Relaxed structures: TiNi3SiGe

In TiNi3SiGe, every Ni atom was replaced by Zr, Pd, Ir or Pt. Each began in the structure of TiNi3SiGe, and the atoms and the lattice relaxed within its symmetry.

TiZr3SiGe (P-6m2), relaxed in PBEsol (VASP):
{"group": "P-6m2", "cell": {"a": 4.672, "c": 5.639}, "sites": [["Ge", "1c", "1/3", "2/3", 0], ["Si", "1b", 0, 0, 0.5], ["Ti", "1a", 0, 0, 0], ["Zr", "1d", "1/3", "2/3", 0.5], ["Zr", "2i", "2/3", "1/3", 0.2461]]}

TiPd3SiGe (P-6m2), unstable to distortion according to a learned potential, relaxed in PBEsol (VASP):
{"group": "P-6m2", "cell": {"a": 4.322, "c": 5.386}, "sites": [["Ge", "1c", "1/3", "2/3", 0], ["Pd", "1d", "1/3", "2/3", 0.5], ["Pd", "2i", "2/3", "1/3", 0.2483], ["Si", "1b", 0, 0, 0.5], ["Ti", "1a", 0, 0, 0]]}

TiIr3SiGe (P-6m2), unstable to distortion according to a learned potential, relaxed in PBEsol (VASP):
{"group": "P-6m2", "cell": {"a": 4.245, "c": 5.451}, "sites": [["Ge", "1c", "1/3", "2/3", 0], ["Ir", "1d", "1/3", "2/3", 0.5], ["Ir", "2i", "2/3", "1/3", 0.2496], ["Si", "1b", 0, 0, 0.5], ["Ti", "1a", 0, 0, 0]]}

TiPt3SiGe (P-6m2), spin-polarized, unstable to distortion according to a learned potential, relaxed in PBEsol (VASP):
{"group": "P-6m2", "cell": {"a": 4.315, "c": 5.501}, "sites": [["Ge", "1c", "1/3", "2/3", 0], ["Pt", "1d", "1/3", "2/3", 0.5], ["Pt", "2i", "2/3", "1/3", 0.245], ["Si", "1b", 0, 0, 0.5], ["Ti", "1a", 0, 0, 0]]}

TiIr3SiGe (P-6m2), held on the lattice of TiNi3SiGe, relaxed in r2SCAN (VASP):
{"group": "P-6m2", "cell": {"a": 4.148, "c": 5.009}, "sites": [["Ge", "1c", "1/3", "2/3", 0], ["Ir", "1d", "1/3", "2/3", 0.5], ["Ir", "2i", "2/3", "1/3", 0.2504], ["Si", "1b", 0, 0, 0.5], ["Ti", "1a", 0, 0, 0]]}

TiIr3SiGe (P-6m2), held on the lattice of TiNi3SiGe, relaxed in PBEsol (VASP):
{"group": "P-6m2", "cell": {"a": 4.126, "c": 4.996}, "sites": [["Ge", "1c", "1/3", "2/3", 0], ["Ir", "1d", "1/3", "2/3", 0.5], ["Ir", "2i", "2/3", "1/3", 0.2504], ["Si", "1b", 0, 0, 0.5], ["Ti", "1a", 0, 0, 0]]}
